Relaxed structures: Cd4SSe3

In Cd4SSe3, every Cd atom was replaced by Mg, Zn or Hg. Each began in the structure of Cd4SSe3, and the atoms and the lattice relaxed within its symmetry.

Cd4SSe3 (P3m1), relaxed in AM05 (SIESTA):
{"group": "P3m1", "cell": {"a": 4.288, "c": 13.972}, "sites": [["Cd", "1b", "1/3", "2/3", 0.5026], ["Cd", "1b", "1/3", "2/3", 0.9919], ["Cd", "1c", "2/3", "1/3", 0.2476], ["Cd", "1c", "2/3", "1/3", 0.758], ["S", "1b", "1/3", "2/3", 0.8101], ["Se", "1b", "1/3", "2/3", 0.3128], ["Se", "1c", "2/3", "1/3", 0.0577], ["Se", "1c", "2/3", "1/3", 0.5677]]}

Mg4SSe3 (P3m1), relaxed in r2SCAN (VASP):
{"group": "P3m1", "cell": {"a": 4.166, "c": 13.435}, "sites": [["Mg", "1b", "1/3", "2/3", 0.5037], ["Mg", "1b", "1/3", "2/3", 0.9921], ["Mg", "1c", "2/3", "1/3", 0.2479], ["Mg", "1c", "2/3", "1/3", 0.7593], ["S", "1b", "1/3", "2/3", 0.8101], ["Se", "1b", "1/3", "2/3", 0.3117], ["Se", "1c", "2/3", "1/3", 0.0561], ["Se", "1c", "2/3", "1/3", 0.5674]]}

Mg4SSe3 (P3m1), relaxed in AM05 (SIESTA):
{"group": "P3m1", "cell": {"a": 4.221, "c": 13.485}, "sites": [["Mg", "1b", "1/3", "2/3", 0.5047], ["Mg", "1b", "1/3", "2/3", 0.992], ["Mg", "1c", "2/3", "1/3", 0.2485], ["Mg", "1c", "2/3", "1/3", 0.7603], ["S", "1b", "1/3", "2/3", 0.809], ["Se", "1b", "1/3", "2/3", 0.3114], ["Se", "1c", "2/3", "1/3", 0.0551], ["Se", "1c", "2/3", "1/3", 0.5672]]}

Zn4SSe3 (P3m1), relaxed in AM05 (SIESTA):
{"group": "P3m1", "cell": {"a": 3.976, "c": 13.023}, "sites": [["S", "1b", "1/3", "2/3", 0.811], ["Se", "1b", "1/3", "2/3", 0.3128], ["Se", "1c", "2/3", "1/3", 0.0575], ["Se", "1c", "2/3", "1/3", 0.5682], ["Zn", "1b", "1/3", "2/3", 0.5023], ["Zn", "1b", "1/3", "2/3", 0.9906], ["Zn", "1c", "2/3", "1/3", 0.2471], ["Zn", "1c", "2/3", "1/3", 0.7588]]}

Hg4SSe3 (P3m1), relaxed in AM05 (SIESTA):
{"group": "P3m1", "cell": {"a": 4.344, "c": 14.084}, "sites": [["Hg", "1b", "1/3", "2/3", 0.5033], ["Hg", "1b", "1/3", "2/3", 0.9919], ["Hg", "1c", "2/3", "1/3", 0.2478], ["Hg", "1c", "2/3", "1/3", 0.7591], ["S", "1b", "1/3", "2/3", 0.8093], ["Se", "1b", "1/3", "2/3", 0.3124], ["Se", "1c", "2/3", "1/3", 0.0571], ["Se", "1c", "2/3", "1/3", 0.5673]]}

Hg4SSe3 (P3m1), held on the lattice of Cd4SSe3, relaxed in AM05 (SIESTA):
{"group": "P3m1", "cell": {"a": 4.288, "c": 13.972}, "sites": [["Hg", "1b", "1/3", "2/3", 0.5031], ["Hg", "1b", "1/3", "2/3", 0.9911], ["Hg", "1c", "2/3", "1/3", 0.2475], ["Hg", "1c", "2/3", "1/3", 0.7594], ["S", "1b", "1/3", "2/3", 0.809], ["Se", "1b", "1/3", "2/3", 0.3129], ["Se", "1c", "2/3", "1/3", 0.0574], ["Se", "1c", "2/3", "1/3", 0.568]]}
